Orthorhombic Mg2Hg2SeS3 from first principles

Mg2Hg2SeS3 was modelled from MgHgS2 (P-4m2; itself made from CdHgSe2 by substitution) by replacing 25% of the S by Se in an ordered pattern.

How was it computed?
Structure relaxed by PBEsol in the program VASP. Also run on that structure: G0W0@PBE (VASP). Relaxed separately: the machine-learned potential PET-OMat-S+D3(BJ).

Computing times, on virtual CPUs of a shared server
Method | k-points | One run
PBEsol (VASP) | 5×5×5 | not given
HSE06@PBE (GPAW) | 3×3×3 | 5.5 min on 2 CPUs
G0W0@PBE (VASP) | 2×2×2 | not given
PET-OMat-S+D3(BJ) | n/a | under 1 s on 1 CPU
One run is the wall time to compute the 8-atom cell from scratch, at fixed geometry with those k-points, plus any analysis of its bands, orbitals and charges, which differs between methods.

The G0W0@PBE gap is rough, as its k-mesh is coarse. Spin-orbit coupling is left out of the properties listed below, though the crystal holds Hg.

Where are the atoms?
The crystal is orthorhombic (Fmm2). Its primitive cell in extended XYZ format, in Å:
8
Lattice="-4.1661 4.1575 0 -4.1661 -4.1575 0 4.1661 0 5.7182" pbc="T T T"
Mg -2.005 -2.079 2.901
Mg -2.161 2.079 2.901
Se -4.166 -2.079 1.522
S -4.166 2.079 1.504
S 2.083 0 4.202
S -2.083 0 4.202
Hg 0 4.109 5.68
Hg 0 0.049 5.68

What does the calculation predict?
Property | Method and value
Band gap (eV) | PBEsol gives 0.90, G0W0@PBE gives 1.68
Volume per atom (Å³) | PBEsol gives 24.76, PET-OMat-S+D3(BJ) gives 24.83
Bulk modulus (GPa) | PBEsol gives 56, PET-OMat-S+D3(BJ) gives 55
Harmonic-mean electron mass (m_e) | PBEsol gives 0.124
Harmonic-mean hole mass (m_e) | PBEsol gives 0.29
Shear modulus (GPa) | PBEsol gives 16, PET-OMat-S+D3(BJ) gives 15

In PBEsol the gap is direct in this ordered cell; the valence edge is mainly S p and Se p; the conduction edge is mainly Hg s and S s.

What is known of its stability?
At 0 K, PBEsol finds no imaginary vibration at the zone centre.